Relaxed structures: ZnS

Biaxial strain was applied to ZnS in the (0001) plane. Positive strain is tensile. The atoms and the rest of the lattice relaxed, so that the only stress is the imposed one.

ZnS (P63mc), -2% biaxial strain in the (0001) plane, relaxed in PBE (VASP):
{"group": "P6_3mc", "cell": {"a": 3.769, "c": 6.382}, "sites": [["S", "2b", "1/3", "2/3", 0.3718], ["Zn", "2b", "1/3", "2/3", 0.0032]]}

ZnS (P63mc), -1% biaxial strain in the (0001) plane, relaxed in PBE (VASP):
{"group": "P6_3mc", "cell": {"a": 3.808, "c": 6.344}, "sites": [["S", "2b", "1/3", "2/3", 0.3733], ["Zn", "2b", "1/3", "2/3", 0.0017]]}

ZnS (P63mc), +1% biaxial strain in the (0001) plane, relaxed in PBE (VASP):
{"group": "P6_3mc", "cell": {"a": 3.885, "c": 6.272}, "sites": [["S", "2b", "1/3", "2/3", 0.3761], ["Zn", "2b", "1/3", "2/3", 0.9989]]}

ZnS (P63mc), +2% biaxial strain in the (0001) plane, relaxed in PBE (VASP):
{"group": "P6_3mc", "cell": {"a": 3.923, "c": 6.237}, "sites": [["S", "2b", "1/3", "2/3", 0.3774], ["Zn", "2b", "1/3", "2/3", 0.9976]]}

ZnS (P63mc), +2% biaxial strain in the (0001) plane, other dimensions held, relaxed in PBE (VASP):
{"group": "P6_3mc", "cell": {"a": 3.923, "c": 6.308}, "sites": [["S", "2b", "1/3", "2/3", 0.3764], ["Zn", "2b", "1/3", "2/3", 0.9986]]}
